Tetragonal CaCuBi from first principles

The starting structure is a calculated one from the Alexandria database (agm003054134).

Structure relaxed by r2SCAN in our DFT code. Relaxed separately: PBEsol (our DFT code), the machine-learned potential PET-OMat-S and OFR2 (VASP).

Computing times, on virtual CPUs of a shared AMD EPYC server
Method | k-points | One run
r2SCAN (our DFT code) | 8×8×5 | 43 s on 1 CPU
r2SCAN (VASP) | 8×8×5 | not given
PBEsol (our DFT code) | 8×8×5 | 27 s on 1 CPU
OFR2 (VASP) | 8×8×5 | not given
LAK (VASP) | 8×8×5 | not given
HSE06 (VASP) | 8×8×6 | not given
HSE03 (VASP) | 4×4×3 | not given
PET-OMat-S | n/a | under 1 s on 1 CPU
One run is the wall time to compute the 6-atom cell from scratch, at fixed geometry with those k-points, plus any analysis of its bands, orbitals and charges, which differs between methods. HSE06 (VASP) takes its exact exchange from every second k-point along each axis.

OFR2 is an orbital-free form of r2SCAN, made for metals, which takes the density's Laplacian in place of the kinetic energy density. The density of states is a broadened average over interpolated bands, and can be 20% or more from the value at the Fermi level itself.

{"space_group": "P4/nmm (No. 129, origin choice 1)", "abc_angstrom": [4.578, 4.578, 6.975], "angles": [90, 90, 90], "sites": [["Ca", "2c", 0.5, 0, 0.2925], ["Cu", "2a", 0, 0, 0], ["Bi", "2c", 0, 0.5, 0.2331]]}

Property | r2SCAN | PBEsol | PET-OMat-S | OFR2
Formation energy (eV/atom) | −0.545 | −0.484 | −0.440 | −0.496
Volume per atom (Å³) | 24.37 | 23.61 | 24.92 | 23.69
Bulk modulus (GPa) | n/a | 50 | 44 | n/a
Density of states at E_F (states/eV per atom) | 0.10 | 0.15 | n/a | 0.12
Shear modulus (GPa) | n/a | 24 | 21 | n/a
Debye temperature from elasticity (K) | n/a | 210 | 197 | n/a
Highest phonon at Γ (cm⁻¹) | n/a | 179 | 172 | n/a

It has no band gap in r2SCAN. It has none in HSE06 either.

A sample of this composition has been made, with a cell that fits P63/mmc (Eisenmann et al., 1974).

At 0 K, PBEsol finds no imaginary vibration at the zone centre, though PET-OMat-S finds a vibration that is very soft or unstable.